Computed properties of Cs2Sb2SSe3 (P1)

This crystal was built from K2Sb2SSe3 (P1) by replacing K by Cs.

HSE06: hybrid DFT (our DFT code), gave the structure
r2SCAN: meta-GGA DFT (our DFT code), relaxed for itself
PET-OMAD-S: machine-learned potential, relaxed for itself
LAK: meta-GGA DFT (VASP), relaxed for itself

Computing times, on virtual CPUs of a shared AMD EPYC server
Method | k-points | One run
HSE06 (our DFT code) | 3×3×3 | 76 s on 2 CPUs
r2SCAN (our DFT code) | 4×4×4 | 2 min on 1 CPU
LAK (VASP) | 4×4×4 | not given
DD-PBE0 (our DFT code) | 2×2×2 | 58 s on 1 CPU
PET-OMAD-S | n/a | under 1 s on 1 CPU
One run is the wall time to compute the 8-atom cell from scratch, at fixed geometry with those k-points, plus any analysis of its bands, orbitals and charges, which differs between methods. One run of DD-PBE0 (our DFT code) leaves out the run for its permittivity. Semilocal runs correct the energies, forces and stresses of HSE06 (our DFT code) for a coarse k-mesh, and a single run's time leaves them out.

Spin-orbit coupling is left out of the properties listed below, though the crystal holds Sb. The formation energy's elemental references include the S8 molecule. The HSE06 k-mesh is coarse, which can put its gap about 0.05 eV off.

Property | Method and value
Band gap (eV) | HSE06 gives 2.36, r2SCAN gives 1.89, LAK gives 1.84
Formation energy (eV/atom) | HSE06 gives −0.791, r2SCAN gives −0.845, PET-OMAD-S gives −0.699, LAK gives −0.837
Volume per atom (Å³) | HSE06 gives 41.13, r2SCAN gives 40.50, PET-OMAD-S gives 38.62, LAK gives 40.79
Bulk modulus (GPa) | PET-OMAD-S gives 13
Harmonic-mean electron mass (m_e) | r2SCAN gives 0.663

In HSE06 the gap is nearly direct.

At 0 K, HSE06 finds no imaginary vibration at the zone centre, though PBEsol in our DFT code finds almost no stiffness against one strain.

The crystal is triclinic (P1). Its primitive cell in POSCAR format:
Cs2Sb2SSe3
1.0
7.2207 -0.3214 0.1799
-0.7828 7.3124 0.1766
-2.4446 -2.7703 6.1234
S Cs Se Sb
1 2 3 2
Direct
0.7743 0.6072 0.4672
0.9906 0.0145 0.9978
0.3052 0.7062 0.5106
0.3884 0.24 0.5642
0.5218 0.1026 0.0567
0.9169 0.498 0.9751
0.5815 0.4407 0.0246
0.7242 0.2944 0.5117

Sb has 1 S at 2.41 to 2.78 and 3 Se at 2.55 to 2.91 Å.